Ta2WCN2 (Pm)

The starting structure is that of TaN (P-62m), with 1/3 of the Ta replaced by W and 1/3 of the N replaced by C in one ordered arrangement.

PBE: plane-wave DFT (Quantum ESPRESSO), gave the structure
PET-MAD-S 1.6: machine-learned potential, relaxed for itself

Computing times, on virtual CPUs of a shared server
Method | k-points | One run
PBE (Quantum ESPRESSO) | 9×14×9 | 2.8 min on 8 CPUs
PET-MAD-S 1.6 | n/a | under 1 s on 1 CPU
One run is the wall time to compute the 6-atom cell from scratch, at fixed geometry with those k-points, plus any analysis of its bands, orbitals and charges, which differs between methods.

The density of states is a broadened average over interpolated bands, and can be 20% or more from the value at the Fermi level itself. The formation energy's elemental references include diamond-cubic C.

data_Ta2WCN2
_symmetry_space_group_name_H-M 'Pm'
_symmetry_Int_Tables_number 6
_cell_length_a 5.187
_cell_length_b 2.898
_cell_length_c 5.252
_cell_angle_alpha 90
_cell_angle_beta 119.51
_cell_angle_gamma 90
loop_
_atom_site_label
_atom_site_fract_x
_atom_site_fract_y
_atom_site_fract_z
C1 0.3921 0 0.9932
N1 0.0058 0 0.3946
N2 0.608 0 0.6097
Ta1 0.9944 0 0.9999
Ta2 0.6647 0.5 0.3312
W1 0.335 0.5 0.6713

At 0 K, PET-MAD-S 1.6 finds no imaginary vibration in a supercell of 48 atoms.

Property | PBE | PET-MAD-S 1.6
Formation energy (eV/atom) | −0.648 | −0.695
Volume per atom (Å³) | 11.45 | 11.37
Bulk modulus (GPa) | n/a | 294
Density of states at E_F (states/eV per atom) | 0.14 | n/a

It has no band gap in PBE, and the states at the Fermi level are mainly Ta d and W d.